Crystal record: AgRh3Ni3Pt2 (Cm)

This crystal was derived from Rh4Pt5 (I4/mmm) by replacing 25% of the Rh by Ag in an ordered pattern, then replacing 60% of the Pt by Ni in an ordered pattern.

The geometry is from r2SCAN (our DFT code, 500 eV cutoff) under symmetry constraints. Values from the hybrid HSE06 (our DFT code) follow a separate relaxation.

Computing times, on virtual CPUs of a shared AMD EPYC server
Method | k-points | One run
r2SCAN (our DFT code) | 8×8×8 | 3.9 min on 4 CPUs
r2SCAN (VASP) | 8×8×8 | not given
MS-B86bl (VASP) | 8×8×8 | not given
r2SCAN+rVV10 (our DFT code) | 8×8×8 | 4.4 min on 2 CPUs
HSE06 (our DFT code) | 8×8×8 | 7.4 min on 16 CPUs
One run is the wall time to compute the 9-atom cell from scratch, at fixed geometry with those k-points, plus any analysis of its bands, orbitals and charges, which differs between methods.

r2SCAN tends to overstate a metal's moments. HSE06 tends to make a metal's bands too wide and its moments too large, so a GGA is often nearer to measurement. The density of states is a broadened average over interpolated bands, and can be 20% or more from the value at the Fermi level itself. Bulk AgRh3Ni3Pt2 was computed with parallel spins. At its relaxed geometry under PBEsol, one antiparallel start ends within 15 meV per magnetic atom, so the true order is left open. That test may not hold for r2SCAN, which finds much larger moments.

Property | Method and value
Formation energy (eV/atom) | r2SCAN gives 0.064, HSE06 gives −0.074
Spin moment per atom (μB) | r2SCAN gives 0.75, HSE06 gives 0.84
Volume per atom (Å³) | r2SCAN gives 13.70, HSE06 gives 14.03
Density of states within 0.4 eV of E_F (states/eV per atom) | r2SCAN gives 1.00, HSE06 gives 0.45

It has no band gap in r2SCAN, and the states at the Fermi level are mainly Ni d and Rh d. It has none in HSE06 either. Local-orbital LDA in the program SIESTA disagrees on the density of states within 0.4 eV of E_F, giving 1.65 states/eV per atom. VdW-DF-cx in the program VASP disagrees on the density of states within 0.4 eV of E_F, giving 1.60 states/eV per atom.

At 0 K, the machine-learned potential PET-OMat-S finds no imaginary vibration in a supercell of 72 atoms. In r2SCAN it is unstable against its elements.

The crystal is monoclinic (Cm). Its primitive cell in POSCAR format:
AgRh3Ni3Pt2
1.0
-4.0582 4.0699 1.8649
4.0582 -4.0699 1.8649
4.0605 4.0721 -1.8649
Ag Rh Ni Pt
1 3 3 2
Direct
0.3337 0.3406 0.6742
0.6618 0.6535 0.3153
0.3321 0.6704 0.0025
0.6715 0.336 0.0075
0.0103 0.0059 0.0162
0.3293 0.995 0.3243
0.6597 0.0059 0.6656
0.999 0.3324 0.3314
0.0026 0.6603 0.6628